Triclinic Rb3K5Pd4S4Se4 from first principles

This crystal was derived from Rb2PdSSe (Imm2) by rearranging the S and Se atoms into a pattern of space group Cm, then replacing 62.5% of the Rb by K in an ordered pattern.

Method
VASP relaxed the cell in r2SCAN, with PBE PAW potentials (S, K_sv, Se, Rb_sv, Pd), a 450 eV cutoff, Gaussian smearing of 0.02 eV. That geometry also served for the hybrid HSE06 (VASP).

Computing times, on virtual CPUs of a shared Intel Xeon server
Method | k-points | One run
r2SCAN (VASP) | 3×3×3 | not given
r2SCAN (GPAW) | 3×3×3 | 23 min on 8 CPUs
LAK (VASP) | 3×3×3 | not given
mBEEF (VASP) | 3×3×3 | not given
HSE06 (VASP) | 2×2×2 | not given
sX-LDA (VASP) | 2×2×2 | not given
One run is the wall time to compute the 20-atom cell from scratch, at fixed geometry with those k-points, plus any analysis of its bands, orbitals and charges, which differs between methods.

The formation energy's elemental references include the S8 molecule.

Structure
Triclinic, P1 (No. 1), with a = 8.248 Å, b = 8.252 Å, c = 8.277 Å, α = 84.4°, β = 84.4°, γ = 72.2°
S (0.569, 0.549, 0.180), (0.304, 0.314, 0.427), (0.061, 0.056, 0.676), (0.958, 0.955, 0.359)
Se (0.807, 0.820, 0.930), (0.194, 0.209, 0.106), (0.693, 0.705, 0.606), (0.460, 0.439, 0.854)
Rb (0.204, 0.810, 0.017), (0.562, 0.951, 0.268), (0.060, 0.445, 0.758)
K (0.947, 0.566, 0.269), (0.699, 0.305, 0.508), (0.442, 0.062, 0.757), (0.814, 0.200, 0.018), (0.307, 0.696, 0.508)
Pd (0.129, 0.133, 0.398), (0.883, 0.887, 0.637), (0.632, 0.628, 0.899), (0.384, 0.381, 0.148)

Stability
At 0 K, the machine-learned potential MACE-MPA-0+D3(BJ) finds no imaginary vibration at the zone centre. Its r2SCAN energy of mixing from Rb2PdSSe and K2PdSSe in the Cm structure is +4 meV/atom.

Properties
Property | Method and value
Band gap (eV) | r2SCAN gives 1.18, HSE06 gives 2.05
Formation energy (eV/atom) | r2SCAN gives −1.059
Volume per atom (Å³) | r2SCAN gives 26.63

In r2SCAN the gap is nearly direct in this ordered cell; the conduction edge is mainly Pd d.